Relaxed structures: SrSb2Se4

One point defect at a time was put into SrSb2Se4: Sr vacancy; Sb-on-Sr antisite. The perfect cell has 28 atoms. Its lattice was held, and the atoms relaxed.

SrSb2Se4 (Fdd2), relaxed in r2SCAN:
{"group": "Fdd2", "cell": {"a": 12.966, "b": 13.774, "c": 9.185}, "sites": [["Sb", "16b", 0.1035, 0.3817, 0.8841], ["Se", "16b", 0.0678, 0.3858, 0.1722], ["Se", "16b", 0.1158, 0.0648, 0.3044], ["Sr", "8a", 0, 0, 0.9986]]}

SrSb2Se4 (Fdd2), relaxed in PBEsol:
{"group": "Fdd2", "cell": {"a": 12.976, "b": 13.096, "c": 9.036}, "sites": [["Sb", "16b", 0.1069, 0.3662, 0.8752], ["Se", "16b", 0.0666, 0.3861, 0.177], ["Se", "16b", 0.1129, 0.0669, 0.3096], ["Sr", "8a", 0, 0, 0.9962]]}

SrSb2Se4 (Fdd2), relaxed in r2SCAN+D3(BJ)-ATM:
{"group": "Fdd2", "cell": {"a": 12.939, "b": 13.575, "c": 9.103}, "sites": [["Sb", "16b", 0.1015, 0.3785, 0.8835], ["Se", "16b", 0.066, 0.3848, 0.1743], ["Se", "16b", 0.1157, 0.0645, 0.3039], ["Sr", "8a", 0, 0, 0.9966]]}

A neutral Sr vacancy in SrSb2Se4 (Fdd2), 28-atom cell, relaxed in r2SCAN:
27
Lattice="0 0 -9.1852 -6.4829 -6.8872 0 -6.4829 6.8872 0" pbc="T T T"
Se -8.136 -4.419 -8.962
Se -4.83 4.419 -8.962
Sb -8.347 -1.933 -8.358
Sb -4.619 1.933 -8.358
Se -5.629 -1.65 -7.719
Se -7.337 1.65 -7.719
Sr -3.241 -3.444 -6.878
Se -1.571 -0.954 -6.121
Se -11.395 0.954 -6.121
Sb -11.25 -1.71 -5.68
Sb -1.715 1.71 -5.68
Se -8.717 -1.886 -5.117
Se -4.249 1.886 -5.117
Se -4.84 -2.584 -4.272
Se -8.125 2.584 -4.272
Sr -6.483 0 -4.043
Sb -4.802 -5.099 -3.619
Sb -8.164 5.099 -3.619
Se -7.446 -5.362 -3.177
Se -5.52 5.362 -3.177
Sr -3.241 3.444 -2.423
Se -8.282 -0.826 -1.573
Se -4.684 0.826 -1.573
Sb -4.66 -2.067 -0.898
Sb -8.306 2.067 -0.898
Se -2.124 -1.976 -0.368
Se -10.842 1.976 -0.368

A neutral Sr vacancy in SrSb2Se4 (Fdd2), 28-atom cell, relaxed in PBEsol:
27
Lattice="0 0 -9.0359 -6.4882 -6.548 0 -6.4882 6.548 0" pbc="T T T"
Se -8.226 -4.269 -8.706
Se -4.751 4.269 -8.706
Sb -8.402 -1.704 -8.148
Sb -4.574 1.704 -8.148
Se -5.674 -1.585 -7.412
Se -7.303 1.585 -7.412
Sr -3.244 -3.274 -6.739
Se -1.467 -0.936 -6.047
Se -11.51 0.936 -6.047
Sb -7.927 -4.771 -5.695
Sb -5.05 4.771 -5.695
Se -8.839 -1.785 -5.235
Se -4.138 1.785 -5.235
Sr -6.488 0 -4.539
Se -4.743 -2.396 -3.895
Se -8.234 2.396 -3.895
Sb -1.774 -1.459 -3.413
Sb -11.202 1.459 -3.413
Se -7.429 -5.091 -3.066
Se -5.548 5.091 -3.066
Sr -3.244 3.274 -2.372
Se -8.083 -0.809 -1.706
Se -4.893 0.809 -1.706
Sb -4.806 -1.927 -0.961
Sb -8.17 1.927 -0.961
Se -2.235 -1.775 -0.41
Se -10.742 1.775 -0.41

A neutral Sr vacancy in SrSb2Se4 (Fdd2), 28-atom cell, relaxed in r2SCAN+D3(BJ)-ATM:
27
Lattice="0 0 -9.1035 -6.4694 -6.7875 0 -6.4694 6.7875 0" pbc="T T T"
Se -8.113 -4.373 -8.866
Se -4.826 4.373 -8.866
Sb -8.324 -1.876 -8.272
Sb -4.615 1.876 -8.272
Se -5.621 -1.617 -7.608
Se -7.318 1.617 -7.608
Sr -3.235 -3.394 -6.802
Se -1.555 -0.933 -6.082
Se -11.384 0.933 -6.082
Sb -1.658 1.739 -5.655
Sb -4.811 5.048 -5.655
Se -8.724 -1.87 -5.102
Se -4.215 1.87 -5.102
Se -4.814 -2.546 -4.186
Sr -6.469 0 -4.151
Se -8.125 2.546 -4.186
Sb -1.699 -1.708 -3.556
Sb -11.24 1.708 -3.556
Se -7.423 -5.279 -3.129
Se -5.516 5.279 -3.129
Sr -3.235 3.394 -2.397
Se -8.215 -0.809 -1.597
Se -4.724 0.809 -1.597
Sb -4.665 -2.01 -0.896
Sb -8.273 2.01 -0.896
Se -2.134 -1.901 -0.354
Se -10.805 1.901 -0.354

A neutral Sb-on-Sr antisite in SrSb2Se4 (Fdd2), 28-atom cell, relaxed in r2SCAN:
28
Lattice="0 0 -9.1852 -6.4829 -6.8872 0 -6.4829 6.8872 0" pbc="T T T"
Se -8.223 -4.328 -8.75
Se -4.742 4.328 -8.75
Sb 0 0 -8.535
Sb -8.482 -1.742 -8.171
Sb -4.484 1.742 -8.171
Se -5.616 -1.628 -7.652
Se -7.35 1.628 -7.652
Sr -3.241 -3.444 -6.838
Se -1.679 -0.67 -6.562
Se -11.287 0.67 -6.562
Sb -8.014 -5.008 -5.621
Sb -4.951 5.008 -5.621
Se -8.827 -1.95 -5.21
Se -4.139 1.95 -5.21
Sr -6.483 0 -4.625
Se -4.813 -2.576 -4.144
Se -8.153 2.576 -4.144
Sb -1.752 -1.808 -3.373
Sb -11.214 1.808 -3.373
Se -7.414 -5.365 -3.061
Se -5.552 5.365 -3.061
Sr -3.241 3.444 -2.34
Se -8.026 -0.9 -1.662
Se -4.939 0.9 -1.662
Sb -4.994 -1.695 -1.025
Sb -7.972 1.695 -1.025
Se -2.246 -1.869 -0.742
Se -10.72 1.869 -0.742

A neutral Sb-on-Sr antisite in SrSb2Se4 (Fdd2), 28-atom cell, relaxed in PBEsol:
28
Lattice="0 0 -9.0359 -6.4882 -6.548 0 -6.4882 6.548 0" pbc="T T T"
Se -8.235 -4.184 -8.571
Se -4.741 4.184 -8.571
Sb 0 0 -8.427
Sb -8.282 -1.511 -7.975
Sb -4.694 1.511 -7.975
Se -5.585 -1.455 -7.46
Se -7.392 1.455 -7.46
Sr -3.244 -3.274 -6.785
Se -1.44 -0.887 -6.326
Se -11.536 0.887 -6.326
Sb -7.917 -4.619 -5.586
Sb -5.06 4.619 -5.586
Se -8.772 -1.881 -5.204
Se -4.204 1.881 -5.204
Sr -6.488 0 -4.573
Se -4.645 -2.321 -3.946
Se -8.332 2.321 -3.946
Sb -1.822 -1.468 -3.347
Sb -11.155 1.468 -3.347
Se -7.465 -5.137 -3.004
Se -5.512 5.137 -3.004
Sr -3.244 3.274 -2.268
Se -7.925 -0.896 -1.721
Se -5.051 0.896 -1.721
Sb -5.055 -1.76 -1.182
Sb -7.921 1.76 -1.182
Se -2.291 -1.734 -0.704
Se -10.685 1.734 -0.704

A neutral Sb-on-Sr antisite in SrSb2Se4 (Fdd2), 28-atom cell, relaxed in r2SCAN+D3(BJ)-ATM:
28
Lattice="0 0 -9.1035 -6.4694 -6.7875 0 -6.4694 6.7875 0" pbc="T T T"
Se -8.201 -4.263 -8.663
Se -4.738 4.263 -8.663
Sb 0 0 -8.551
Sb -8.521 -1.68 -8.042
Sb -4.418 1.68 -8.042
Se -5.651 -1.621 -7.542
Se -7.288 1.621 -7.542
Sr -3.235 -3.394 -6.813
Se -1.632 -0.687 -6.514
Se -11.307 0.687 -6.514
Sb -7.915 -4.936 -5.576
Sb -5.024 4.936 -5.576
Se -8.854 -1.888 -5.194
Se -4.085 1.888 -5.194
Sr -6.469 0 -4.646
Se -4.773 -2.526 -4.084
Se -8.166 2.526 -4.084
Sb -1.814 -1.748 -3.326
Sb -11.125 1.748 -3.326
Se -7.371 -5.269 -3.015
Se -5.568 5.269 -3.015
Sr -3.235 3.394 -2.317
Se -7.971 -0.893 -1.696
Se -4.968 0.893 -1.696
Sb -5.085 -1.679 -1.018
Sb -7.854 1.679 -1.018
Se -2.282 -1.807 -0.714
Se -10.657 1.807 -0.714
